Relaxed structures: IrO2

In IrO2, one Ir atom in 8 was replaced by In, Ta or Bi. All runs used one cell of 24 atoms, in which the atoms and the lattice relaxed.

Bi substituting for Ir in IrO2 (P42/mnm), 1 in 8, relaxed in PBEsol (VASP):
{"group": "Immm", "cell": {"a": 6.429, "b": 6.464, "c": 12.844}, "sites": [["Bi", "2d", 0, 0.5, 0], ["Ir", "2b", 0, 0.5, 0.5], ["Ir", "4i", 0, 0, 0.1264], ["Ir", "4i", 0, 0, 0.3726], ["Ir", "4j", 0, 0.5, 0.2552], ["O", "4g", 0, 0.1738, 0], ["O", "4h", 0, 0.1887, 0.5], ["O", "8l", 0, 0.1919, 0.2512], ["O", "8m", 0.193, 0.5, 0.3768], ["O", "8m", 0.1988, 0.5, 0.1378]]}
